Relaxed structures: Zn3Al

In Zn3Al, one Zn atom in 24 (next to 4 Al and 8 Zn) was replaced by Ni, Cu or Ag. All runs used one cell of 32 atoms, in which the atoms and the lattice relaxed.

Zn3Al (P4/mmm), relaxed in r2SCAN:
{"group": "P4/mmm", "cell": {"a": 2.779, "c": 7.683}, "sites": [["Al", "1b", 0, 0, 0.5], ["Zn", "1a", 0, 0, 0], ["Zn", "2h", 0.5, 0.5, 0.2452]]}

Zn3Al (P4/mmm), relaxed in PBEsol:
{"group": "P4/mmm", "cell": {"a": 2.773, "c": 7.666}, "sites": [["Al", "1b", 0, 0, 0.5], ["Zn", "1a", 0, 0, 0], ["Zn", "2h", 0.5, 0.5, 0.2434]]}

Zn3Al (P4/mmm), relaxed in HSE06:
{"group": "P4/mmm", "cell": {"a": 2.821, "c": 7.838}, "sites": [["Al", "1b", 0, 0, 0.5], ["Zn", "1a", 0, 0, 0], ["Zn", "2h", 0.5, 0.5, 0.2454]]}

Ni substituting for Zn (next to 4 Al and 8 Zn) in Zn3Al (P4/mmm), 1 in 24, relaxed in r2SCAN:
{"group": "I4mm", "cell": {"a": 7.809, "c": 15.312}, "sites": [["Al", "8d", 0, 0.246, 0.2485], ["Al", "8d", 0, 0.253, 0.7469], ["Ni", "2a", 0, 0, 0.1385], ["Zn", "2a", 0, 0, 0.3827], ["Zn", "2a", 0, 0, 0.6209], ["Zn", "2a", 0, 0, 0.8728], ["Zn", "4b", 0, 0.5, 0.1214], ["Zn", "4b", 0, 0.5, 0.3775], ["Zn", "8c", 0.2426, 0.2426, 0.1217], ["Zn", "8c", 0.2486, 0.2486, 0.3768], ["Zn", "8d", 0, 0.2409, 0.001], ["Zn", "8d", 0, 0.2544, 0.5018]]}

Ni substituting for Zn (next to 4 Al and 8 Zn) in Zn3Al (P4/mmm), 1 in 24, relaxed in PBEsol:
{"group": "I4mm", "cell": {"a": 7.799, "c": 15.251}, "sites": [["Al", "8d", 0, 0.246, 0.2484], ["Al", "8d", 0, 0.2531, 0.747], ["Ni", "2a", 0, 0, 0.1376], ["Zn", "2a", 0, 0, 0.3834], ["Zn", "2a", 0, 0, 0.6204], ["Zn", "2a", 0, 0, 0.8734], ["Zn", "4b", 0, 0.5, 0.1206], ["Zn", "4b", 0, 0.5, 0.3782], ["Zn", "8c", 0.2427, 0.2427, 0.1211], ["Zn", "8c", 0.2485, 0.2485, 0.3775], ["Zn", "8d", 0, 0.2405, 0.0011], ["Zn", "8d", 0, 0.2545, 0.5018]]}

Ni substituting for Zn (next to 4 Al and 8 Zn) in Zn3Al (P4/mmm), 1 in 24, relaxed in HSE06:
{"group": "I4mm", "cell": {"a": 7.923, "c": 15.61}, "sites": [["Al", "8d", 0, 0.2458, 0.2486], ["Al", "8d", 0, 0.2537, 0.7462], ["Ni", "2a", 0, 0, 0.1447], ["Zn", "2a", 0, 0, 0.3837], ["Zn", "2a", 0, 0, 0.621], ["Zn", "2a", 0, 0, 0.872], ["Zn", "4b", 0, 0.5, 0.1216], ["Zn", "4b", 0, 0.5, 0.3763], ["Zn", "8c", 0.2411, 0.2411, 0.122], ["Zn", "8c", 0.2486, 0.2486, 0.3761], ["Zn", "8d", 0, 0.2408, 0.0006], ["Zn", "8d", 0, 0.2558, 0.5021]]}

Cu substituting for Zn (next to 4 Al and 8 Zn) in Zn3Al (P4/mmm), 1 in 24, relaxed in r2SCAN:
{"group": "I4mm", "cell": {"a": 7.83, "c": 15.345}, "sites": [["Al", "8d", 0, 0.248, 0.249], ["Al", "8d", 0, 0.2515, 0.7485], ["Cu", "2a", 0, 0, 0.1297], ["Zn", "2a", 0, 0, 0.3795], ["Zn", "2a", 0, 0, 0.6217], ["Zn", "2a", 0, 0, 0.8752], ["Zn", "4b", 0, 0.5, 0.1219], ["Zn", "4b", 0, 0.5, 0.3775], ["Zn", "8c", 0.2464, 0.2464, 0.1223], ["Zn", "8c", 0.2494, 0.2494, 0.3771], ["Zn", "8d", 0, 0.2444, 0.001], ["Zn", "8d", 0, 0.2525, 0.5008]]}

Cu substituting for Zn (next to 4 Al and 8 Zn) in Zn3Al (P4/mmm), 1 in 24, relaxed in PBEsol:
{"group": "I4mm", "cell": {"a": 7.813, "c": 15.302}, "sites": [["Al", "8d", 0, 0.248, 0.2489], ["Al", "8d", 0, 0.2517, 0.7485], ["Cu", "2a", 0, 0, 0.1289], ["Zn", "2a", 0, 0, 0.3803], ["Zn", "2a", 0, 0, 0.621], ["Zn", "2a", 0, 0, 0.8758], ["Zn", "4b", 0, 0.5, 0.1211], ["Zn", "4b", 0, 0.5, 0.3785], ["Zn", "8c", 0.2463, 0.2463, 0.1215], ["Zn", "8c", 0.2493, 0.2493, 0.3779], ["Zn", "8d", 0, 0.2442, 0.0011], ["Zn", "8d", 0, 0.2526, 0.5008]]}

Cu substituting for Zn (next to 4 Al and 8 Zn) in Zn3Al (P4/mmm), 1 in 24, relaxed in HSE06:
{"group": "I4mm", "cell": {"a": 7.949, "c": 15.65}, "sites": [["Al", "8d", 0, 0.248, 0.249], ["Al", "8d", 0, 0.2516, 0.7484], ["Cu", "2a", 0, 0, 0.1303], ["Zn", "2a", 0, 0, 0.3795], ["Zn", "2a", 0, 0, 0.6221], ["Zn", "2a", 0, 0, 0.8751], ["Zn", "4b", 0, 0.5, 0.1222], ["Zn", "4b", 0, 0.5, 0.377], ["Zn", "8c", 0.2462, 0.2462, 0.1226], ["Zn", "8c", 0.2494, 0.2494, 0.3769], ["Zn", "8d", 0, 0.2445, 0.001], ["Zn", "8d", 0, 0.2527, 0.5008]]}

Ag substituting for Zn (next to 4 Al and 8 Zn) in Zn3Al (P4/mmm), 1 in 24, relaxed in r2SCAN:
{"group": "I4mm", "cell": {"a": 7.869, "c": 15.421}, "sites": [["Ag", "2a", 0, 0, 0.125], ["Al", "8d", 0, 0.2512, 0.7491], ["Al", "8d", 0, 0.2519, 0.2519], ["Zn", "2a", 0, 0, 0.3796], ["Zn", "2a", 0, 0, 0.6217], ["Zn", "2a", 0, 0, 0.8761], ["Zn", "4b", 0, 0.5, 0.1223], ["Zn", "4b", 0, 0.5, 0.3775], ["Zn", "8c", 0.249, 0.249, 0.6223], ["Zn", "8c", 0.249, 0.249, 0.3775], ["Zn", "8d", 0, 0.2513, 0.9979], ["Zn", "8d", 0, 0.2526, 0.5007]]}

Ag substituting for Zn (next to 4 Al and 8 Zn) in Zn3Al (P4/mmm), 1 in 24, relaxed in PBEsol:
{"group": "I4mm", "cell": {"a": 7.85, "c": 15.372}, "sites": [["Ag", "2a", 0, 0, 0.1254], ["Al", "8d", 0, 0.2515, 0.7487], ["Al", "8d", 0, 0.2517, 0.252], ["Zn", "2a", 0, 0, 0.3808], ["Zn", "2a", 0, 0, 0.6205], ["Zn", "2a", 0, 0, 0.8762], ["Zn", "4b", 0, 0.5, 0.1216], ["Zn", "4b", 0, 0.5, 0.3784], ["Zn", "8c", 0.249, 0.249, 0.3782], ["Zn", "8c", 0.2494, 0.2494, 0.6215], ["Zn", "8d", 0, 0.2503, 0.9981], ["Zn", "8d", 0, 0.2531, 0.5007]]}

Ag substituting for Zn (next to 4 Al and 8 Zn) in Zn3Al (P4/mmm), 1 in 24, relaxed in HSE06:
{"group": "I4mm", "cell": {"a": 7.985, "c": 15.716}, "sites": [["Ag", "2a", 0, 0, 0.126], ["Al", "8d", 0, 0.2517, 0.2519], ["Al", "8d", 0, 0.2518, 0.7487], ["Zn", "2a", 0, 0, 0.3797], ["Zn", "2a", 0, 0, 0.622], ["Zn", "2a", 0, 0, 0.8751], ["Zn", "4b", 0, 0.5, 0.1225], ["Zn", "4b", 0, 0.5, 0.3773], ["Zn", "8c", 0.249, 0.249, 0.3772], ["Zn", "8c", 0.2497, 0.2497, 0.6227], ["Zn", "8d", 0, 0.25, 0.9981], ["Zn", "8d", 0, 0.2531, 0.5008]]}
